Relaxed structures: Mg17InAl3Sn3

A second In atom was put on Mg sites at different distances from the first, in In-doped Mg6AlSn. All runs used one cell of 24 atoms, in which the atoms and the lattice relaxed.

Mg17InAl3Sn3 (C2), relaxed in PBE:
{"group": "C2", "cell": {"a": 12.118, "b": 10.777, "c": 8.178, "beta": 97.16}, "sites": [["Al", "2a", 0, 0.9186, 0], ["Al", "4c", 0.1696, 0.4191, 0.3308], ["In", "2b", 0, 0.2463, 0.5], ["Mg", "2a", 0, 0.42, 0], ["Mg", "4c", 0.0816, 0.6662, 0.1657], ["Mg", "4c", 0.082, 0.4944, 0.6628], ["Mg", "4c", 0.083, 0.1688, 0.168], ["Mg", "4c", 0.0854, 0.9982, 0.6733], ["Mg", "4c", 0.1662, 0.7516, 0.831], ["Mg", "4c", 0.1664, 0.9191, 0.334], ["Mg", "4c", 0.2474, 0.9984, 0.9982], ["Mg", "4c", 0.2497, 0.6669, 0.5005], ["Sn", "2b", 0, 0.7491, 0.5], ["Sn", "4c", 0.1726, 0.2503, 0.8413]]}

Mg16In2Al3Sn3 (C2), close pair, relaxed in PBE:
{"group": "C2", "cell": {"a": 12.005, "b": 11.056, "c": 8.14, "beta": 98.09}, "sites": [["Al", "2b", 0, 0.4147, 0.5], ["Al", "4c", 0.1703, 0.9149, 0.8301], ["In", "4c", 0.085, 0.0036, 0.1731], ["Mg", "2a", 0, 0.7606, 0], ["Mg", "2b", 0, 0.9143, 0.5], ["Mg", "4c", 0.0832, 0.1644, 0.6662], ["Mg", "4c", 0.0843, 0.665, 0.6703], ["Mg", "4c", 0.0843, 0.5009, 0.1688], ["Mg", "4c", 0.1646, 0.2554, 0.3339], ["Mg", "4c", 0.1686, 0.4168, 0.8333], ["Mg", "4c", 0.2474, 0.4955, 0.4958], ["Mg", "4c", 0.2489, 0.6656, 0.9986], ["Sn", "2a", 0, 0.2621, 0], ["Sn", "4c", 0.1679, 0.7419, 0.3387]]}

Mg16In2Al3Sn3 (P1), middle pair, relaxed in PBE:
24
Lattice="5.4178 5.1785 3.043 0.0687 5.2026 -6.2455 -5.5473 5.2218 3.1973" pbc="T T T"
In 0.951 6.513 -4.742
Sn -1.892 6.506 -3.065
Al 1.809 9.153 -3.116
Mg -3.634 9.102 -3.038
Mg 0.912 6.502 -1.658
Mg 4.565 9.133 -1.603
Mg 0.895 11.716 -1.64
Mg -0.869 3.917 -1.518
Mg -0.913 9.083 -1.491
Sn 3.602 6.611 -0.108
Mg 1.861 3.91 0.009
Mg -1.902 6.482 0.016
Mg 1.761 9.124 -0.021
Mg -1.922 11.682 -0.024
Al -3.67 9.062 0.104
Mg 0.87 6.492 1.511
Mg -0.928 3.853 1.568
Mg -4.6 6.505 1.573
Mg -0.951 9.105 1.626
Mg 0.826 11.714 1.567
Mg 3.515 6.499 3.043
Sn -1.837 6.38 3.068
Al 1.794 9.093 3.083
In -0.974 9.098 4.794

Mg16In2Al3Sn3 (P1), far pair, relaxed in PBE:
24
Lattice="5.4672 5.1547 3.0385 0.1023 5.1526 -6.2505 -5.5783 5.1617 3.2206" pbc="T T T"
In 0.955 6.466 -4.739
Sn -1.869 6.437 -3.051
Al 1.918 9.021 -3.1
Mg -3.64 9.029 -3.03
Mg 0.956 6.431 -1.661
Mg 4.636 9.036 -1.631
Mg 0.944 11.615 -1.634
Mg -0.88 3.867 -1.518
Mg -0.876 9.023 -1.502
Sn 3.753 6.45 -0.103
Mg 1.859 3.885 -0.017
Mg -1.899 6.445 0.043
Mg 1.832 9.006 -0.012
Mg -1.904 11.589 0.009
Al -3.669 8.983 0.104
In 0.879 6.42 1.498
Mg -0.949 3.848 1.604
Mg -4.597 6.452 1.6
Mg -0.921 9.019 1.595
Mg 0.89 11.602 1.559
Mg 3.544 6.459 3.038
Al 1.808 9.068 3.137
Sn -1.896 6.448 3.162
Mg -0.981 9.027 4.75
